Relaxed structures: CeO2

One point defect at a time was put into CeO2: O vacancy; Ce vacancy; O interstitial. The perfect cell has 24 atoms. Its lattice was held, and the atoms relaxed.

A neutral O vacancy in CeO2 (Fm-3m), 24-atom cell, spin-polarized, relaxed in PBE (VASP):
{"group": "F-43m", "cell": {"a": 10.927}, "sites": [["Ce", "16e", 0.1265, 0.1265, 0.6265], ["Ce", "16e", 0.1294, 0.1294, 0.1294], ["O", "4b", 0, 0, 0.5], ["O", "4c", 0.25, 0.25, 0.25], ["O", "4d", 0.25, 0.25, 0.75], ["O", "24f", 0, 0, 0.2327], ["O", "24g", 0.0001, 0.25, 0.25]]}

A neutral Ce vacancy in CeO2 (Fm-3m), 24-atom cell, spin-polarized, relaxed in PBE (VASP):
{"group": "Fm-3m", "cell": {"a": 10.927}, "sites": [["Ce", "4b", 0, 0, 0.5], ["Ce", "24d", 0, 0.25, 0.25], ["O", "32f", 0.1241, 0.1241, 0.3759], ["O", "32f", 0.1311, 0.1311, 0.1311]]}

A neutral O interstitial in CeO2 (Fm-3m), 24-atom cell, relaxed in PBE (VASP):
{"group": "R3m", "cell": {"a": 7.727, "c": 18.927}, "sites": [["Ce", "3a", 0, 0, 0.4954], ["Ce", "3a", 0, 0, 0.9939], ["Ce", "9b", 0.0094, 0.5047, 0.4976], ["Ce", "9b", 0.1676, 0.3352, 0.3293], ["O", "3a", 0, 0, 0.1259], ["O", "3a", 0, 0, 0.2021], ["O", "3a", 0, 0, 0.3702], ["O", "3a", 0, 0, 0.6302], ["O", "3a", 0, 0, 0.8728], ["O", "9b", 0.0038, 0.5019, 0.6207], ["O", "9b", 0.1723, 0.3446, 0.7057], ["O", "9b", 0.1727, 0.3455, 0.4531], ["O", "9b", 0.1804, 0.3609, 0.2051]]}
